Crystal record: HfSn2SiO8 (P3m1)

This crystal was modelled from GeSi3O8 (P3m1; itself made from SiO2 by substitution) by replacing Ge by Ti, then replacing 66.7% of the Si by Sn in an ordered pattern, then replacing Ti by Hf.

Method
PBEsol: plane-wave DFT, gave the structure
PBE0: hybrid DFT, at the PBEsol geometry
SevenNet-0: machine-learned potential, relaxed for itself
r2SCAN: meta-GGA DFT, at the PBEsol geometry

Computing times, on virtual CPUs of a shared Intel Xeon (Granite Rapids) server
Method | k-points | One run
PBEsol | 5×5×3 | 67 s on 1 CPU
r2SCAN | 5×5×3 | 56 s on 1 CPU
PBE0 | 3×3×2 | 3.7 min on 2 CPUs
SevenNet-0 | n/a | under 1 s on 1 CPU
One run is the wall time to compute the 12-atom cell from scratch, at fixed geometry with those k-points, plus any analysis of its bands, orbitals and charges, which differs between methods.

A machine-learned potential finds that this structure, once disturbed, distorts and gains at least 50 meV per atom.

Properties
Property | Method and value
Band gap (eV) | PBEsol gives 2.86, PBE0 gives 5.39, r2SCAN gives 3.53
Formation energy (eV/atom) | PBEsol gives −2.096, SevenNet-0 gives −2.164
Volume per atom (Å³) | PBEsol gives 25.60, SevenNet-0 gives 26.18
Harmonic-mean electron mass (m_e) | PBEsol gives 0.687, r2SCAN gives 0.696
Harmonic-mean hole mass (m_e) | PBEsol gives 3.28, r2SCAN gives 3.17

In PBEsol the gap is direct; the valence edge is mainly O p; the conduction edge is mainly Sn s and O s.

Stability
At 0 K, SevenNet-0 finds it unstable, with imaginary vibration at the zone centre (down to 130i cm⁻¹).

Structure
Trigonal, P3m1 (No. 156), with a = 5.940 Å, c = 10.055 Å
O 3d (0.1512, 0.3024, 0.0105), 3d (0.1675, 0.3350, 0.4916), 1b (1/3, 2/3, 0.7675), 1a (0, 0, 0.2221)
Sn 1b (1/3, 2/3, 0.9581), 1a (0, 0, 0.4117)
Si 1a (0, 0, 0.0609)
Hf 1b (1/3, 2/3, 0.5735)

Hf has 4 O at 1.89 to 1.95 Å; Si has 4 O at 1.62 to 1.64 Å; Sn has 4 O at 1.90 to 1.95 Å.